Relaxed structures: Sn2GeSiO8

Biaxial strain was applied to Sn2GeSiO8 in the (100) plane. Positive strain is tensile. Indices refer to the conventional cell of the ordered crystal (Pmmm). The atoms and the rest of the lattice relaxed, so that the only stress is the imposed one.

Sn2GeSiO8 (Pmmm), unstable to distortion according to a learned potential, relaxed in r2SCAN (VASP):
{"group": "Pmmm", "cell": {"a": 3.001, "b": 6.451, "c": 6.474}, "sites": [["Ge", "1g", 0, 0.5, 0.5], ["O", "2m", 0, 0.3253, 0], ["O", "2n", 0, 0.2109, 0.5], ["O", "2s", 0.5, 0, 0.1974], ["O", "2t", 0.5, 0.5, 0.2987], ["Si", "1f", 0.5, 0.5, 0], ["Sn", "1a", 0, 0, 0], ["Sn", "1d", 0.5, 0, 0.5]]}

Sn2GeSiO8 (Pmmm), -1% biaxial strain in the (100) plane, relaxed in r2SCAN (VASP):
{"group": "Pmmm", "cell": {"a": 3.023, "b": 6.386, "c": 6.409}, "sites": [["Ge", "1g", 0, 0.5, 0.5], ["O", "2m", 0, 0.3246, 0], ["O", "2n", 0, 0.2111, 0.5], ["O", "2s", 0.5, 0, 0.197], ["O", "2t", 0.5, 0.5, 0.2973], ["Si", "1f", 0.5, 0.5, 0], ["Sn", "1a", 0, 0, 0], ["Sn", "1d", 0.5, 0, 0.5]]}

Sn2GeSiO8 (Pmmm), -1% biaxial strain in the (100) plane, relaxed in PBE (VASP):
{"group": "Pmmm", "cell": {"a": 3.054, "b": 6.474, "c": 6.493}, "sites": [["Ge", "1g", 0, 0.5, 0.5], ["O", "2m", 0, 0.3254, 0], ["O", "2n", 0, 0.2101, 0.5], ["O", "2s", 0.5, 0, 0.1966], ["O", "2t", 0.5, 0.5, 0.2976], ["Si", "1f", 0.5, 0.5, 0], ["Sn", "1a", 0, 0, 0], ["Sn", "1d", 0.5, 0, 0.5]]}

Sn2GeSiO8 (Pmmm), +1% biaxial strain in the (100) plane, relaxed in r2SCAN (VASP):
{"group": "Pmmm", "cell": {"a": 2.981, "b": 6.515, "c": 6.539}, "sites": [["Ge", "1g", 0, 0.5, 0.5], ["O", "2m", 0, 0.3262, 0], ["O", "2n", 0, 0.2105, 0.5], ["O", "2s", 0.5, 0, 0.1977], ["O", "2t", 0.5, 0.5, 0.3005], ["Si", "1f", 0.5, 0.5, 0], ["Sn", "1a", 0, 0, 0], ["Sn", "1d", 0.5, 0, 0.5]]}

Sn2GeSiO8 (Pmmm), +1% biaxial strain in the (100) plane, relaxed in PBE (VASP):
{"group": "Pmmm", "cell": {"a": 3.012, "b": 6.605, "c": 6.624}, "sites": [["Ge", "1g", 0, 0.5, 0.5], ["O", "2m", 0, 0.3272, 0], ["O", "2n", 0, 0.2092, 0.5], ["O", "2s", 0.5, 0, 0.197], ["O", "2t", 0.5, 0.5, 0.3011], ["Si", "1f", 0.5, 0.5, 0], ["Sn", "1a", 0, 0, 0], ["Sn", "1d", 0.5, 0, 0.5]]}

Sn2GeSiO8 (Pmmm), +2% biaxial strain in the (100) plane, relaxed in r2SCAN (VASP):
{"group": "Pmmm", "cell": {"a": 2.962, "b": 6.579, "c": 6.603}, "sites": [["Ge", "1g", 0, 0.5, 0.5], ["O", "2m", 0, 0.3272, 0], ["O", "2n", 0, 0.21, 0.5], ["O", "2s", 0.5, 0, 0.1978], ["O", "2t", 0.5, 0.5, 0.3024], ["Si", "1f", 0.5, 0.5, 0], ["Sn", "1a", 0, 0, 0], ["Sn", "1d", 0.5, 0, 0.5]]}

Sn2GeSiO8 (Pmmm), +2% biaxial strain in the (100) plane, relaxed in PBE (VASP):
{"group": "Pmmm", "cell": {"a": 2.993, "b": 6.67, "c": 6.69}, "sites": [["Ge", "1g", 0, 0.5, 0.5], ["O", "2m", 0, 0.3283, 0], ["O", "2n", 0, 0.2085, 0.5], ["O", "2s", 0.5, 0, 0.197], ["O", "2t", 0.5, 0.5, 0.3032], ["Si", "1f", 0.5, 0.5, 0], ["Sn", "1a", 0, 0, 0], ["Sn", "1d", 0.5, 0, 0.5]]}

Sn2GeSiO8 (Pmmm), +2% biaxial strain in the (100) plane, other dimensions held, relaxed in r2SCAN (VASP):
{"group": "Pmmm", "cell": {"a": 3.001, "b": 6.579, "c": 6.603}, "sites": [["Ge", "1g", 0, 0.5, 0.5], ["O", "2m", 0, 0.327, 0], ["O", "2n", 0, 0.2094, 0.5], ["O", "2s", 0.5, 0, 0.197], ["O", "2t", 0.5, 0.5, 0.3021], ["Si", "1f", 0.5, 0.5, 0], ["Sn", "1a", 0, 0, 0], ["Sn", "1d", 0.5, 0, 0.5]]}

Sn2GeSiO8 (Pmmm), +2% biaxial strain in the (100) plane, other dimensions held, relaxed in PBE (VASP):
{"group": "Pmmm", "cell": {"a": 3.032, "b": 6.67, "c": 6.69}, "sites": [["Ge", "1g", 0, 0.5, 0.5], ["O", "2m", 0, 0.3281, 0], ["O", "2n", 0, 0.208, 0.5], ["O", "2s", 0.5, 0, 0.1963], ["O", "2t", 0.5, 0.5, 0.3028], ["Si", "1f", 0.5, 0.5, 0], ["Sn", "1a", 0, 0, 0], ["Sn", "1d", 0.5, 0, 0.5]]}
